FeNi7 (Cmmm)

The starting structure is that of Ni (Fm-3m), with 1/8 of the Ni replaced by Fe in one ordered arrangement.

Method
PBEsol: plane-wave DFT (VASP), gave the structure
PET-OMat-S: machine-learned potential, relaxed for itself

Computing times, on virtual CPUs of a shared server
Method | k-points | One run
PBEsol (VASP) | 10×10×8 | 3.3 min on 16 CPUs
PET-OMat-S | n/a | under 1 s on 1 CPU
One run is the wall time to compute the 8-atom cell from scratch, at fixed geometry with those k-points, plus any analysis of its bands, orbitals and charges, which differs between methods.

The density of states is a broadened average over interpolated bands, and can be 20% or more from the value at the Fermi level itself. The spins were started parallel, and another order may lie lower. The k-mesh alone can make changes of about 3% in the density of states, so its trend here is hardly resolved.

Structure
The crystal is orthorhombic (Cmmm). Its primitive cell in JSON:
{"lattice_angstrom": [[0.0, -3.469, -2.4569], [0.0, 3.469, -2.4569], [4.9153, 0.0, 0.0]], "species": ["Fe", "Ni", "Ni", "Ni", "Ni", "Ni", "Ni", "Ni"], "fractional": [[0.0, 0.0, 0.0], [0.5, 0.0, 0.2507], [0.0, 0.0, 0.5], [0.0, 0.5, 0.7493], [0.5, 0.0, 0.7493], [0.5, 0.5, 0.0], [0.0, 0.5, 0.2507], [0.5, 0.5, 0.5]]}

Properties
Property | Method and value
Formation energy (eV/atom) | PBEsol gives −0.031, PET-OMat-S gives −0.037
Spin moment per atom (μB) | PBEsol gives 0.86
Volume per atom (Å³) | PBEsol gives 10.47, PET-OMat-S gives 10.87
Bulk modulus (GPa) | PET-OMat-S gives 183
Density of states at E_F (states/eV per atom) | PBEsol gives 1.26

It has no band gap in PBEsol, and the states at the Fermi level are mainly Ni d.

Stability
At 0 K, PET-OMat-S finds no imaginary vibration in a supercell of 64 atoms.